TaW2Mo2 (C2/m)

The starting structure is that of Mo (Im-3m), with 2/5 of the Mo replaced by W and 1/5 of the Mo replaced by Ta in one ordered arrangement.

We optimised the atoms and lattice with plane-wave r2SCAN in VASP, keeping the symmetry. For comparison we relaxed it with PBEsol (GPAW) and the machine-learned potential PET-OMat-S.

Computing times, on virtual CPUs of a shared Intel Xeon server
Method | k-points | One run
r2SCAN (VASP) | 9×9×14 | not given
r2SCAN (GPAW) | 9×9×14 | 6.6 min on 8 CPUs
PBEsol (GPAW) | 9×9×14 | 2 min on 8 CPUs
PET-OMat-S | n/a | under 1 s on 1 CPU
One run is the wall time to compute the 5-atom cell from scratch, at fixed geometry with those k-points, plus any analysis of its bands, orbitals and charges, which differs between methods.

The density of states is a broadened average over interpolated bands, and can be 20% or more from the value at the Fermi level itself.

Formation energy (eV/atom): r2SCAN gives −0.075, PBEsol gives −0.074, PET-OMat-S gives −0.076
Volume per atom (Å³): r2SCAN gives 16.21, PBEsol gives 15.88, PET-OMat-S gives 16.36
Bulk modulus (GPa): PET-OMat-S gives 257
Density of states at E_F (states/eV per atom): r2SCAN gives 0.41, PBEsol gives 0.44

It has no band gap in r2SCAN, and the states at the Fermi level are mainly Mo d and W d.

At 0 K, PET-OMat-S finds no imaginary vibration in a supercell of 80 atoms.

The crystal is monoclinic (C2/m). Its primitive cell in fractional coordinates:
a, b, c = 6.949, 6.949, 2.771 Å; α, β, γ = 97.76°, 97.76°, 37.72°
Mo 0.1019 0.1019 0.4039
Mo 0.8981 0.8981 0.5961
Ta 0.5 0.5 0
W 0.7009 0.7009 0.7928
W 0.2991 0.2991 0.2072